Relaxed structures: K2TaNbO6

In K2TaNbO6, one Ta atom in 4 was replaced by Zr or Mo. All runs used one cell of 40 atoms, in which the atoms and the lattice relaxed.

Zr substituting for Ta in K2TaNbO6 (P4/mmm), 1 in 4, spin-polarized, relaxed in PBEsol (Quantum ESPRESSO):
{"group": "I4/mmm", "cell": {"a": 8.018, "c": 16.041}, "sites": [["K", "16m", 0.2498, 0.2498, 0.1254], ["Nb", "4d", 0, 0.5, 0.25], ["Nb", "4e", 0, 0, 0.2502], ["O", "4e", 0, 0, 0.1311], ["O", "4e", 0, 0, 0.3764], ["O", "8g", 0, 0.5, 0.1258], ["O", "8i", 0, 0.2572, 0], ["O", "8j", 0, 0.2493, 0.5], ["O", "16n", 0, 0.2506, 0.2521], ["Ta", "2b", 0, 0, 0.5], ["Ta", "4c", 0, 0.5, 0], ["Zr", "2a", 0, 0, 0]]}

Mo substituting for Ta in K2TaNbO6 (P4/mmm), 1 in 4, spin-polarized, relaxed in PBEsol (Quantum ESPRESSO):
{"group": "I4/mmm", "cell": {"a": 7.951, "c": 15.915}, "sites": [["K", "16m", 0.2494, 0.2494, 0.3745], ["Mo", "2b", 0, 0, 0.5], ["Nb", "4d", 0, 0.5, 0.25], ["Nb", "4e", 0, 0, 0.2498], ["O", "4e", 0, 0, 0.1254], ["O", "4e", 0, 0, 0.3785], ["O", "8g", 0, 0.5, 0.1247], ["O", "8i", 0, 0.2503, 0], ["O", "8j", 0, 0.2457, 0.5], ["O", "16n", 0, 0.2497, 0.2509], ["Ta", "2a", 0, 0, 0], ["Ta", "4c", 0, 0.5, 0]]}
